Relaxed structures: YAl2

Superlattices of YAl2 and GdAl2 were built with (001) interfaces. Each has n planes of Y and then n of Gd, and n was varied. Each stands free: its atoms and lattice relaxed, so the two kinds of layer share one in-plane lattice. The two pure crystals are given unstrained, in the same structure.

YAl2 (Fd-3m), relaxed in PBEsol (VASP):
{"group": "Fd-3m", "origin": 2, "cell": {"a": 7.808}, "sites": [["Al", "16c", 0, 0, 0], ["Y", "8b", 0.125, 0.125, 0.625]]}

YAl2 (Fd-3m), relaxed in r2SCAN-L (VASP):
{"group": "Fd-3m", "origin": 2, "cell": {"a": 7.806}, "sites": [["Al", "16d", 0, 0, 0.5], ["Y", "8a", 0.125, 0.125, 0.125]]}

YAl2 (Fd-3m), relaxed in MS1 (VASP):
{"group": "Fd-3m", "origin": 2, "cell": {"a": 7.88}, "sites": [["Al", "16d", 0, 0, 0.5], ["Y", "8a", 0.125, 0.125, 0.125]]}

GdYAl4 (F-43m), 1 + 1 superlattice, spin-polarized, relaxed in PBEsol (VASP):
{"group": "F-43m", "cell": {"a": 7.82}, "sites": [["Al", "16e", 0.1249, 0.1249, 0.8751], ["Gd", "4c", 0.25, 0.25, 0.25], ["Y", "4b", 0, 0, 0.5]]}

GdYAl4 (F-43m), 1 + 1 superlattice, spin-polarized, relaxed in r2SCAN (VASP):
{"group": "F-43m", "cell": {"a": 7.864}, "sites": [["Al", "16e", 0.125, 0.125, 0.125], ["Gd", "4d", 0.25, 0.25, 0.75], ["Y", "4b", 0, 0, 0.5]]}

GdAl2 (Fd-3m), spin-polarized, relaxed in PBEsol (VASP):
{"group": "Fd-3m", "origin": 2, "cell": {"a": 7.832}, "sites": [["Al", "16d", 0, 0, 0.5], ["Gd", "8a", 0.125, 0.125, 0.125]]}

GdAl2 (Fd-3m), spin-polarized, relaxed in r2SCAN (VASP):
{"group": "Fd-3m", "origin": 2, "cell": {"a": 7.878}, "sites": [["Al", "16d", 0, 0, 0.5], ["Gd", "8a", 0.125, 0.125, 0.125]]}

GdAl2 (Fd-3m), spin-polarized, relaxed in MS1 (VASP):
{"group": "Fd-3m", "origin": 2, "cell": {"a": 7.879}, "sites": [["Al", "16d", 0, 0, 0.5], ["Gd", "8a", 0.125, 0.125, 0.125]]}
